Relaxed structures: Ga2TeSe

In strained Ga2TeSe, one Se atom in 7 was replaced by P or Cl. All runs used one cell of 28 atoms, in which the atoms and the lattice normal to the strained plane relaxed.

Ga2TeSe (R3m), under -0.5% of biaxial strain in the (0001) plane (on the ordered crystal's own axes), relaxed in PBE+D3(BJ):
{"group": "R3m", "cell": {"a": 3.919, "c": 24.378}, "sites": [["Ga", "3a", 0, 0, 0.0522], ["Ga", "3a", 0, 0, 0.9521], ["Se", "3a", 0, 0, 0.4313], ["Te", "3a", 0, 0, 0.2304]]}

Ga2TeSe (R3m), under -0.5% of biaxial strain in the (0001) plane (on the ordered crystal's own axes), relaxed in r2SCAN+D4:
{"group": "R3m", "cell": {"a": 3.919, "c": 24.87}, "sites": [["Ga", "3a", 0, 0, 0.0509], ["Ga", "3a", 0, 0, 0.9533], ["Se", "3a", 0, 0, 0.428], ["Te", "3a", 0, 0, 0.2337]]}

P substituting for Se in Ga2TeSe (R3m), under -0.5% of biaxial strain in the (0001) plane (on the ordered crystal's own axes), 1 in 7, relaxed in PBE+D3(BJ):
{"group": "R3", "cell": {"a": 10.369, "c": 23.83}, "sites": [["Ga", "3a", 0, 0, 0.3762], ["Ga", "3a", 0, 0, 0.4784], ["Ga", "9b", 0.0444, 0.8216, 0.039], ["Ga", "9b", 0.0466, 0.8088, 0.1423], ["Ga", "9b", 0.143, 0.4286, 0.4784], ["Ga", "9b", 0.1436, 0.4283, 0.3759], ["P", "3a", 0, 0, 0.9942], ["Se", "9b", 0.0485, 0.8098, 0.6637], ["Se", "9b", 0.143, 0.4285, 0.9971], ["Te", "3a", 0, 0, 0.1989], ["Te", "9b", 0.0478, 0.8089, 0.8672], ["Te", "9b", 0.1433, 0.4268, 0.2]]}

Cl substituting for Se in Ga2TeSe (R3m), under -0.5% of biaxial strain in the (0001) plane (on the ordered crystal's own axes), 1 in 7, relaxed in PBE+D3(BJ):
{"group": "R3", "cell": {"a": 10.369, "c": 24.362}, "sites": [["Cl", "3a", 0, 0, 0.0082], ["Ga", "3a", 0, 0, 0.3751], ["Ga", "3a", 0, 0, 0.4756], ["Ga", "9b", 0.0474, 0.8062, 0.1447], ["Ga", "9b", 0.0518, 0.7927, 0.0443], ["Ga", "9b", 0.1419, 0.4294, 0.3751], ["Ga", "9b", 0.1428, 0.4288, 0.4757], ["Se", "9b", 0.046, 0.8097, 0.6614], ["Se", "9b", 0.143, 0.4303, 0.9949], ["Te", "3a", 0, 0, 0.1971], ["Te", "9b", 0.0468, 0.812, 0.8659], ["Te", "9b", 0.1423, 0.4304, 0.1986]]}

Cl substituting for Se in Ga2TeSe (R3m), under -0.5% of biaxial strain in the (0001) plane (on the ordered crystal's own axes), 1 in 7, relaxed in r2SCAN+D4:
{"group": "R3", "cell": {"a": 10.369, "c": 24.778}, "sites": [["Cl", "3a", 0, 0, 0.0103], ["Ga", "3a", 0, 0, 0.3766], ["Ga", "3a", 0, 0, 0.4749], ["Ga", "9b", 0.0479, 0.8063, 0.1431], ["Ga", "9b", 0.0521, 0.7927, 0.0452], ["Ga", "9b", 0.1417, 0.4293, 0.3765], ["Ga", "9b", 0.1427, 0.4286, 0.4748], ["Se", "9b", 0.0456, 0.8092, 0.6648], ["Se", "9b", 0.1432, 0.4305, 0.9982], ["Te", "3a", 0, 0, 0.1933], ["Te", "9b", 0.0469, 0.8114, 0.8626], ["Te", "9b", 0.1422, 0.4299, 0.1957]]}
